Tetragonal Sr2ZrSnO6 from first principles

Sr2ZrSnO6 was modelled from Sr2HfSnO6 (I4/m; itself made from SrSnO3 by substitution) by replacing Hf by Zr.

Structure relaxed by PBEsol in the program VASP. Also run on that structure: the hybrid HSE06@PBE (GPAW). Relaxed separately: the machine-learned potential MACE-MPA-0.

Computing times, on virtual CPUs of a shared server
Method | k-points | One run
PBEsol (VASP) | 8×8×8 | not given
HSE06@PBE (GPAW) | 4×4×4 | 9 min on 4 CPUs
MACE-MPA-0 | n/a | under 1 s on 1 CPU
One run is the wall time to compute the 10-atom cell from scratch, at fixed geometry with those k-points, plus any analysis of its bands, orbitals and charges, which differs between methods.

A machine-learned potential finds that this structure, once disturbed, distorts and gains at least 8 meV per atom.

Property | PBEsol | HSE06@PBE | MACE-MPA-0
Band gap (eV) | 4.09 | 6.04 | n/a
Formation energy (eV/atom) | −2.894 | n/a | −2.901
Volume per atom (Å³) | 13.51 | n/a | 14.04
Harmonic-mean electron mass (m_e) | 0.509 | n/a | n/a

In PBEsol the gap is direct; the valence edge is mainly O p; the conduction edge is mainly Zr d and Sn s.

At 0 K, MACE-MPA-0 finds it unstable, with imaginary vibration at the zone centre (down to 81i cm⁻¹).

{"space_group": "I4/m (No. 87)", "abc_angstrom": [5.72, 5.72, 8.258], "angles": [90, 90, 90], "sites": [["O", "8h", 0.3036, 0.1943, 0], ["O", "4e", 0, 0, 0.2492], ["Sr", "4d", 0, 0.5, 0.25], ["Sn", "2a", 0, 0, 0], ["Zr", "2b", 0, 0, 0.5]]}

Sr has 8 O at 2.60 to 2.86 Å; Zr has 6 O at 2.07 to 2.08 Å; Sn has 6 O at 2.06 Å.